Relaxed structures: Nb6CN2

The C and N atoms of Nb6CN2 were arranged in different patterns on the sites that they share. All patterns used one cell of 18 atoms with 6 of these sites, and the atoms and the lattice relaxed.

Nb6CN2 (P-31m), P-31m order with 67% unlike pairs, relaxed in PBEsol (VASP):
{"group": "P-31m", "cell": {"a": 5.3, "c": 4.941}, "sites": [["C", "1a", 0, 0, 0], ["N", "2d", "1/3", "2/3", 0.5], ["Nb", "6k", 0, 0.3354, 0.7496]]}
